Relaxed structures: Pt2Pd5

Biaxial strain was applied to Pt2Pd5 in the (001) plane. Positive strain is tensile. Indices refer to the conventional cell of the ordered crystal (C2/m). On the cubic axes of the simpler crystal in which Pd and Pt aren't told apart, (001) is of the type {210}. The atoms and the rest of the lattice relaxed, so that the only stress is the imposed one.

Pt2Pd5 (C2/m), relaxed in PBEsol (VASP):
{"group": "C2/m", "cell": {"a": 8.682, "b": 3.886, "c": 6.13, "beta": 97.96}, "sites": [["Pd", "2a", 0, 0, 0], ["Pd", "4i", 0.071, 0.5, 0.7129], ["Pd", "4i", 0.1438, 0, 0.427], ["Pt", "4i", 0.2148, 0.5, 0.1416]]}

Pt2Pd5 (C2/m), -2% biaxial strain in the (001) plane, relaxed in r2SCAN (VASP):
{"group": "C2/m", "cell": {"a": 8.588, "b": 3.842, "c": 6.378, "beta": 98.05}, "sites": [["Pd", "2a", 0, 0, 0], ["Pd", "4i", 0.0703, 0.5, 0.7121], ["Pd", "4i", 0.144, 0, 0.4253], ["Pt", "4i", 0.2155, 0.5, 0.141]]}

Pt2Pd5 (C2/m), -2% biaxial strain in the (001) plane, relaxed in PBEsol (VASP):
{"group": "C2/m", "cell": {"a": 8.508, "b": 3.809, "c": 6.309, "beta": 98.16}, "sites": [["Pd", "2a", 0, 0, 0], ["Pd", "4i", 0.0705, 0.5, 0.7124], ["Pd", "4i", 0.1438, 0, 0.4262], ["Pt", "4i", 0.2152, 0.5, 0.1415]]}

Pt2Pd5 (C2/m), -1% biaxial strain in the (001) plane, relaxed in r2SCAN (VASP):
{"group": "C2/m", "cell": {"a": 8.675, "b": 3.882, "c": 6.281, "beta": 98.06}, "sites": [["Pd", "2a", 0, 0, 0], ["Pd", "4i", 0.0705, 0.5, 0.7124], ["Pd", "4i", 0.1441, 0, 0.4258], ["Pt", "4i", 0.2152, 0.5, 0.141]]}

Pt2Pd5 (C2/m), -1% biaxial strain in the (001) plane, relaxed in PBEsol (VASP):
{"group": "C2/m", "cell": {"a": 8.595, "b": 3.848, "c": 6.216, "beta": 98.15}, "sites": [["Pd", "2a", 0, 0, 0], ["Pd", "4i", 0.0707, 0.5, 0.7127], ["Pd", "4i", 0.1438, 0, 0.4266], ["Pt", "4i", 0.215, 0.5, 0.1416]]}

Pt2Pd5 (C2/m), +1% biaxial strain in the (001) plane, relaxed in r2SCAN (VASP):
{"group": "C2/m", "cell": {"a": 8.851, "b": 3.96, "c": 6.097, "beta": 97.43}, "sites": [["Pd", "2a", 0, 0, 0], ["Pd", "4i", 0.0709, 0.5, 0.7128], ["Pd", "4i", 0.1442, 0, 0.4269], ["Pt", "4i", 0.2147, 0.5, 0.141]]}

Pt2Pd5 (C2/m), +1% biaxial strain in the (001) plane, relaxed in PBEsol (VASP):
{"group": "C2/m", "cell": {"a": 8.769, "b": 3.925, "c": 6.047, "beta": 97.57}, "sites": [["Pd", "2a", 0, 0, 0], ["Pd", "4i", 0.0711, 0.5, 0.7131], ["Pd", "4i", 0.1439, 0, 0.4273], ["Pt", "4i", 0.2147, 0.5, 0.1416]]}

Pt2Pd5 (C2/m), +2% biaxial strain in the (001) plane, relaxed in r2SCAN (VASP):
{"group": "C2/m", "cell": {"a": 8.94, "b": 3.999, "c": 6.002, "beta": 96.63}, "sites": [["Pd", "2a", 0, 0, 0], ["Pd", "4i", 0.0707, 0.5, 0.7131], ["Pd", "4i", 0.1445, 0, 0.4273], ["Pt", "4i", 0.2147, 0.5, 0.1409]]}

Pt2Pd5 (C2/m), +2% biaxial strain in the (001) plane, relaxed in PBEsol (VASP):
{"group": "C2/m", "cell": {"a": 8.857, "b": 3.964, "c": 5.96, "beta": 96.87}, "sites": [["Pd", "2a", 0, 0, 0], ["Pd", "4i", 0.0711, 0.5, 0.7133], ["Pd", "4i", 0.1441, 0, 0.4277], ["Pt", "4i", 0.2146, 0.5, 0.1416]]}

Pt2Pd5 (C2/m), +2% biaxial strain in the (001) plane, other dimensions held, relaxed in r2SCAN (VASP):
{"group": "C2/m", "cell": {"a": 8.939, "b": 3.999, "c": 6.19, "beta": 98.02}, "sites": [["Pd", "2a", 0, 0, 0], ["Pd", "4i", 0.0707, 0.5, 0.7132], ["Pd", "4i", 0.1447, 0, 0.4265], ["Pt", "4i", 0.2152, 0.5, 0.1404]]}

Pt2Pd5 (C2/m), +2% biaxial strain in the (001) plane, other dimensions held, relaxed in PBEsol (VASP):
{"group": "C2/m", "cell": {"a": 8.856, "b": 3.964, "c": 6.133, "beta": 98.12}, "sites": [["Pd", "2a", 0, 0, 0], ["Pd", "4i", 0.071, 0.5, 0.7135], ["Pd", "4i", 0.1443, 0, 0.4271], ["Pt", "4i", 0.215, 0.5, 0.1411]]}
